Relaxed structures: WPt6Al6

Biaxial strain was applied to WPt6Al6 in the (001) plane. Positive strain is tensile. Indices refer to the conventional cell of the ordered crystal (Cm). The atoms and the rest of the lattice relaxed, so that the only stress is the imposed one.

WPt6Al6 (Cm), -1% biaxial strain in the (001) plane, relaxed in PBEsol (VASP):
{"group": "Cm", "cell": {"a": 10.274, "b": 7.623, "c": 6.418, "beta": 125.61}, "sites": [["Al", "2a", 0.1235, 0.5, 0.5141], ["Al", "2a", 0.2839, 0, 0.0219], ["Al", "4b", 0.0375, 0.2235, 0.7278], ["Al", "4b", 0.2042, 0.2822, 0.2531], ["Pt", "2a", 0.2187, 0.5, 0.9756], ["Pt", "2a", 0.3642, 0, 0.4868], ["Pt", "4b", 0.2926, 0.2389, 0.733], ["Pt", "4b", 0.4669, 0.2658, 0.2768], ["W", "2a", 0.0071, 0, 0.0202]]}

WPt6Al6 (Cm), -2% biaxial strain in the (001) plane, relaxed in PBEsol (VASP):
{"group": "Cm", "cell": {"a": 10.157, "b": 7.546, "c": 6.524, "beta": 125.98}, "sites": [["Al", "2a", 0.1314, 0.5, 0.5195], ["Al", "2a", 0.2882, 0, 0.0341], ["Al", "4b", 0.0367, 0.217, 0.7237], ["Al", "4b", 0.1996, 0.2847, 0.2464], ["Pt", "2a", 0.2122, 0.5, 0.966], ["Pt", "2a", 0.3667, 0, 0.4869], ["Pt", "4b", 0.2952, 0.229, 0.7388], ["Pt", "4b", 0.4673, 0.271, 0.2808], ["W", "2a", 0.0038, 0, 0.0142]]}

WPt6Al6 (Cm), -3% biaxial strain in the (001) plane, relaxed in PBEsol (VASP) (doubtful):
{"group": "Cm", "cell": {"a": 10.076, "b": 7.469, "c": 6.708, "beta": 127.1}, "sites": [["Al", "2a", 0.145, 0.5, 0.5291], ["Al", "2a", 0.2935, 0, 0.051], ["Al", "4b", 0.0333, 0.2091, 0.7164], ["Al", "4b", 0.1906, 0.2904, 0.2298], ["Pt", "2a", 0.2042, 0.5, 0.9518], ["Pt", "2a", 0.3677, 0, 0.484], ["Pt", "4b", 0.3015, 0.2109, 0.7542], ["Pt", "4b", 0.4701, 0.2783, 0.2884], ["W", "2a", 0.4988, 0.5, 0.0063]]}

WPt6Al6 (Cm), -3% biaxial strain in the (001) plane, other dimensions held, relaxed in PBEsol (VASP):
{"group": "Cm", "cell": {"a": 10.068, "b": 7.469, "c": 6.3, "beta": 124.89}, "sites": [["Al", "2a", 0.1273, 0.5, 0.5114], ["Al", "2a", 0.2857, 0, 0.0279], ["Al", "4b", 0.0377, 0.2174, 0.7266], ["Al", "4b", 0.2025, 0.2826, 0.2511], ["Pt", "2a", 0.214, 0.5, 0.9688], ["Pt", "2a", 0.3676, 0, 0.4908], ["Pt", "4b", 0.2931, 0.2332, 0.7344], ["Pt", "4b", 0.4662, 0.269, 0.2795], ["W", "2a", 0.0065, 0, 0.0182]]}
